Relaxed structures: YOs2Si2

Films of YOs2Si2 with (100) faces were cut to different thicknesses. Each has the bulk's composition, and bare surfaces. The in-plane lattice was held at the bulk's, and all atoms relaxed.

The (100) surface of YOs2Si2 (I4/mmm), 4.1 Å film, relaxed in r2SCAN:
10
Lattice="4.1679 0 0 0 9.6087 0 0 0 15.0614" pbc="T T F"
Si 2.084 1.235 6.122
Si 2.084 8.374 6.122
Os 0 2.356 6.809
Y 2.084 4.804 6.789
Os 0 7.253 6.809
Y 0 0 8.272
Os 2.084 2.448 8.253
Os 2.084 7.161 8.253
Si 0 3.57 8.939
Si 0 6.039 8.939

The (100) surface of YOs2Si2 (I4/mmm), 4.1 Å film, relaxed in PBEsol:
10
Lattice="4.1229 0 0 0 9.6507 0 0 0 15.0614" pbc="T T F"
Si 2.061 1.226 6.114
Si 2.061 8.425 6.114
Os 0 2.37 6.814
Y 2.061 4.825 6.838
Os 0 7.281 6.814
Y 0 0 8.223
Os 2.061 2.456 8.248
Os 2.061 7.195 8.248
Si 0 3.6 8.948
Si 0 6.051 8.948

The (100) surface of YOs2Si2 (I4/mmm), 6.2 Å film, relaxed in r2SCAN:
15
Lattice="4.1679 0 0 0 9.6087 0 0 0 17.1229" pbc="T T F"
Si 2.084 1.283 6.429
Si 2.084 8.326 6.429
Y 2.084 4.804 6.546
Os 0 2.411 6.553
Os 0 7.197 6.553
Y 0 0 8.561
Os 2.084 2.394 8.561
Si 0 3.58 8.561
Si 0 6.028 8.561
Os 2.084 7.214 8.561
Os 0 2.411 10.57
Y 2.084 4.804 10.577
Os 0 7.197 10.57
Si 2.084 1.283 10.694
Si 2.084 8.326 10.694

The (100) surface of YOs2Si2 (I4/mmm), 6.2 Å film, relaxed in PBEsol:
15
Lattice="4.1229 0 0 0 9.6507 0 0 0 17.1229" pbc="T T F"
Si 2.061 1.262 6.436
Si 2.061 8.389 6.436
Os 0 2.428 6.571
Y 2.061 4.825 6.579
Os 0 7.222 6.571
Y 0 0 8.561
Os 2.061 2.393 8.561
Si 0 3.618 8.561
Si 0 6.032 8.561
Os 2.061 7.258 8.561
Y 2.061 4.825 10.543
Os 0 2.428 10.552
Os 0 7.222 10.552
Si 2.061 1.262 10.687
Si 2.061 8.389 10.687

The (100) surface of YOs2Si2 (I4/mmm), 8.2 Å film, relaxed in r2SCAN:
20
Lattice="4.1679 0 0 0 9.6087 0 0 0 19.1843" pbc="T T F"
Si 2.084 1.33 6.411
Si 2.084 8.279 6.411
Y 2.084 4.804 6.51
Os 0 2.457 6.555
Os 0 7.152 6.555
Y 0 0 8.438
Os 2.084 2.426 8.555
Si 0 3.588 8.608
Si 0 6.021 8.608
Os 2.084 7.183 8.555
Si 2.084 1.217 10.576
Os 0 2.379 10.629
Os 0 7.23 10.629
Si 2.084 8.392 10.576
Y 2.084 4.804 10.746
Os 2.084 2.348 12.629
Os 2.084 7.261 12.629
Y 0 0 12.674
Si 0 3.475 12.773
Si 0 6.134 12.773

The (100) surface of YOs2Si2 (I4/mmm), 8.2 Å film, relaxed in PBEsol:
20
Lattice="4.1229 0 0 0 9.6507 0 0 0 19.1843" pbc="T T F"
Si 2.061 1.302 6.421
Si 2.061 8.349 6.421
Os 0 2.473 6.593
Y 2.061 4.825 6.552
Os 0 7.178 6.593
Y 0 0 8.462
Os 2.061 2.433 8.557
Si 0 3.629 8.629
Si 0 6.022 8.629
Os 2.061 7.218 8.557
Si 2.061 1.196 10.555
Os 0 2.392 10.627
Os 0 7.259 10.627
Si 2.061 8.454 10.555
Y 2.061 4.825 10.723
Y 0 0 12.632
Os 2.061 2.353 12.592
Os 2.061 7.298 12.592
Si 0 3.524 12.764
Si 0 6.127 12.764
